Orthorhombic RbDyCoTe3 from first principles

The starting structure is that of CsHoZnTe3 (Cmcm), with Ho replaced by Dy, Zn replaced by Co, and Cs replaced by Rb.

Method
VASP relaxed the atoms and the lattice in PBE, with PBE PAW potentials (Co, Rb_sv, Te, Dy_3), a 520 eV cutoff, Gaussian smearing of 0.05 eV and 3×3×2 k-points along the computed cell's own vectors. The spins are collinear and spin–orbit coupling is left out, so no moment has an orbital part. An atom's moment is the part within a sphere round it, so the atoms' moments needn't add up to the cell's. In a test, such moments on V to Ni lay typically 0.2 to 0.4 μB from measured ordered moments. In a test, a search of spin orders like the one below ended with antiparallel spins for three in four known antiferromagnets, and with parallel ones for seven in eight ferromagnets.

Computing times, on virtual CPUs of a shared Intel Xeon server
Method | k-points | Work | Runs | Total CPU time
PBE (VASP) | 3×3×2 | 1 cell of 24 atoms, relaxed | 27 | 11 h
A total includes any relaxation, mostly from another method's geometry, and further runs for band edges, spin states, other properties or references, whose cells and meshes can differ.

The 4f electrons of Dy are frozen in the core, as in Dy³⁺, so no computed moment includes theirs. By Hund's rules the free ion has 10 μB, from spin and orbit together, and a crystal's field can lower that. The PBE formation energy is against the pure elements, each relaxed by the same method. It includes the fitted corrections of Wang et al. (2021) that the Materials Project uses: −0.422 eV for each Te. In a test on known compounds, such values lay typically 0.05 eV per atom from measured enthalpies, and over 0.18 in one case of ten. It doesn't show whether the crystal is stable against other compounds.

Structure
The crystal is orthorhombic (Cmcm). Its 24-atom cell in POSCAR format:
RbDyCoTe3
1.0
-8.6195 0 0
-2.1549 8.342 0
0 0 -11.5488
Co Rb Te Dy
4 4 12 4
Direct
0.235 0.0602 0.75
0.265 0.9398 0.25
0.735 0.0602 0.75
0.765 0.9398 0.25
0.1274 0.4904 0.25
0.3726 0.5096 0.75
0.6274 0.4904 0.25
0.8726 0.5096 0.75
0.4693 0.1229 0.25
0.311 0.7559 0.0688
0.189 0.2441 0.5688
0.189 0.2441 0.9312
0.0307 0.8771 0.75
0.311 0.7559 0.4312
0.9693 0.1229 0.25
0.811 0.7559 0.0688
0.689 0.2441 0.5688
0.689 0.2441 0.9312
0.5307 0.8771 0.75
0.811 0.7559 0.4312
0 0 0
0 0 0.5
0.5 0 0
0.5 0 0.5

Spin moments in μB, without the 4f electrons of Dy, in the same order of atoms:
PBE: 1.98 −1.98 −1.98 1.98 0.00 0.00 0.00 0.00 0.00 −0.09 0.09 0.09 0.00 −0.09 0.00 0.09 −0.09 −0.09 0.00 0.09 0.00 0.00 0.00 0.00

Results
Net spin moment of the 24-atom cell, without the 4f electrons of Dy: PBE gives 0.00 μB
Formation energy: PBE gives −1.062 eV/atom
Volume: PBE gives 34.60 Å³ per atom

In PBE the state given has antiparallel spins that cancel, and no gap or one of under 0.1 eV. Its spins started with sizes of 4 μB on Co. The cell was doubled to hold this order. The crystal was first relaxed from a start with parallel spins, and two other patterns of signs were then tried at that geometry. The lower lay 30 meV per atom of Co below the first state, so it was relaxed in its turn and is the one given. The first had parallel spins, with a net moment of 10.41 μB for this cell. An order that wasn't tried may lie lower. The relaxation kept the symmetry of the atoms and their starting spins. Any distortions of under 0.02 Å were then averaged out.